Relaxed structures: Cr2O3

In Cr2O3, every Cr atom was replaced by Ti, V or Fe. Each began in the structure of Cr2O3, and the atoms and the lattice relaxed within its symmetry.

V2O3 (R-3c), spin-polarized, not the ground state, relaxed in PBEsol (VASP):
{"group": "R-3c", "cell": {"a": 4.813, "c": 14.123}, "sites": [["O", "18e", 0, 0.324, 0.75], ["V", "12c", 0, 0, 0.1589]]}

Fe2O3 (R-3c), spin-polarized, relaxed in PBEsol (VASP) (doubtful: the run may have ended in a false, metastable or unconverged electronic or spin state):
{"group": "R-3c", "cell": {"a": 4.889, "c": 13.582}, "sites": [["Fe", "12c", 0, 0, 0.1471], ["O", "18e", 0, 0.3113, 0.25]]}

V2O3 (R-3c), held on the lattice of Cr2O3, spin-polarized, relaxed in PBEsol (VASP):
{"group": "R-3c", "cell": {"a": 4.847, "c": 13.736}, "sites": [["O", "18e", 0, 0.325, 0.25], ["V", "12c", 0, 0, 0.1583]]}
